Relaxed structures: GeSb2Te4

In GeSb2Te4, one Ge atom in 4 was replaced by Zn, Se or Tl. All runs used one cell of 28 atoms, in which the atoms and the lattice relaxed.

Zn substituting for Ge in GeSb2Te4 (R3m), 1 in 4, relaxed in r2SCAN+rVV10:
{"group": "R3m", "cell": {"a": 8.447, "c": 42.928}, "sites": [["Ge", "9b", 0.003, 0.5015, 0.5025], ["Sb", "3a", 0, 0, 0.7465], ["Sb", "3a", 0, 0, 0.9857], ["Sb", "9b", 0.0006, 0.5003, 0.7453], ["Sb", "9b", 0.0011, 0.5006, 0.9851], ["Te", "3a", 0, 0, 0.1192], ["Te", "3a", 0, 0, 0.3654], ["Te", "3a", 0, 0, 0.612], ["Te", "3a", 0, 0, 0.8693], ["Te", "9b", 0.0004, 0.5002, 0.366], ["Te", "9b", 0.0007, 0.5003, 0.6119], ["Te", "9b", 0.0032, 0.5016, 0.1197], ["Te", "9b", 0.0147, 0.5074, 0.8692], ["Zn", "3a", 0, 0, 0.5232]]}

Zn substituting for Ge in GeSb2Te4 (R3m), 1 in 4, relaxed in rVV10:
{"group": "R3m", "cell": {"a": 8.639, "c": 43.27}, "sites": [["Ge", "9b", 0.0042, 0.5021, 0.5038], ["Sb", "3a", 0, 0, 0.7462], ["Sb", "3a", 0, 0, 0.9841], ["Sb", "9b", 0.0004, 0.5002, 0.745], ["Sb", "9b", 0.0012, 0.5006, 0.984], ["Te", "3a", 0, 0, 0.119], ["Te", "3a", 0, 0, 0.3649], ["Te", "3a", 0, 0, 0.6108], ["Te", "3a", 0, 0, 0.8714], ["Te", "9b", 0.0004, 0.5002, 0.3655], ["Te", "9b", 0.0005, 0.5002, 0.6104], ["Te", "9b", 0.0033, 0.5017, 0.1196], ["Te", "9b", 0.015, 0.5075, 0.8711], ["Zn", "3a", 0, 0, 0.5258]]}

Se substituting for Ge in GeSb2Te4 (R3m), 1 in 4, relaxed in r2SCAN+rVV10:
{"group": "R3m", "cell": {"a": 8.482, "c": 43.187}, "sites": [["Ge", "9b", 0.0016, 0.5008, 0.5004], ["Sb", "3a", 0, 0, 0.7478], ["Sb", "3a", 0, 0, 0.9874], ["Sb", "9b", 0.0001, 0.5001, 0.9853], ["Sb", "9b", 0.0007, 0.5003, 0.7444], ["Se", "3a", 0, 0, 0.5256], ["Te", "3a", 0, 0, 0.1182], ["Te", "3a", 0, 0, 0.3658], ["Te", "3a", 0, 0, 0.6128], ["Te", "3a", 0, 0, 0.8674], ["Te", "9b", 0.002, 0.501, 0.3663], ["Te", "9b", 0.003, 0.5015, 0.6131], ["Te", "9b", 0.0056, 0.5028, 0.1191], ["Te", "9b", 0.0417, 0.5209, 0.8698]]}

Se substituting for Ge in GeSb2Te4 (R3m), 1 in 4, relaxed in rVV10:
{"group": "R3m", "cell": {"a": 8.669, "c": 43.448}, "sites": [["Ge", "9b", 0.1686, 0.3372, 0.8313], ["Sb", "3a", 0, 0, 0.014], ["Sb", "3a", 0, 0, 0.2521], ["Sb", "9b", 0.1668, 0.3335, 0.3492], ["Sb", "9b", 0.167, 0.334, 0.5891], ["Se", "3a", 0, 0, 0.4744], ["Te", "3a", 0, 0, 0.1299], ["Te", "3a", 0, 0, 0.3885], ["Te", "3a", 0, 0, 0.6346], ["Te", "3a", 0, 0, 0.8817], ["Te", "9b", 0.1678, 0.3355, 0.9676], ["Te", "9b", 0.1684, 0.3369, 0.7219], ["Te", "9b", 0.1698, 0.3395, 0.214], ["Te", "9b", 0.1862, 0.3725, 0.4617]]}

Tl substituting for Ge in GeSb2Te4 (R3m), 1 in 4, relaxed in r2SCAN+rVV10:
{"group": "R3m", "cell": {"a": 8.487, "c": 42.876}, "sites": [["Ge", "9b", 0.1703, 0.3405, 0.8388], ["Sb", "3a", 0, 0, 0.7427], ["Sb", "3a", 0, 0, 0.9838], ["Sb", "9b", 0.1671, 0.3342, 0.3191], ["Sb", "9b", 0.1672, 0.3344, 0.0796], ["Te", "3a", 0, 0, 0.1202], ["Te", "3a", 0, 0, 0.3661], ["Te", "3a", 0, 0, 0.6124], ["Te", "3a", 0, 0, 0.8703], ["Te", "9b", 0.0233, 0.5117, 0.8727], ["Te", "9b", 0.1669, 0.3338, 0.9453], ["Te", "9b", 0.1675, 0.335, 0.699], ["Te", "9b", 0.1689, 0.3379, 0.4524], ["Tl", "3a", 0, 0, 0.5043]]}

Tl substituting for Ge in GeSb2Te4 (R3m), 1 in 4, relaxed in rVV10:
{"group": "R3m", "cell": {"a": 8.691, "c": 43.17}, "sites": [["Ge", "9b", 0.0059, 0.503, 0.9936], ["Sb", "3a", 0, 0, 0.5172], ["Sb", "3a", 0, 0, 0.7573], ["Sb", "9b", 0.0012, 0.5006, 0.5153], ["Sb", "9b", 0.0014, 0.5007, 0.754], ["Te", "3a", 0, 0, 0.1345], ["Te", "3a", 0, 0, 0.3801], ["Te", "3a", 0, 0, 0.6281], ["Te", "3a", 0, 0, 0.889], ["Te", "9b", 0.0012, 0.5006, 0.1347], ["Te", "9b", 0.0038, 0.5019, 0.381], ["Te", "9b", 0.1667, 0.3334, 0.2225], ["Te", "9b", 0.1796, 0.3592, 0.9589], ["Tl", "3a", 0, 0, 0.9935]]}
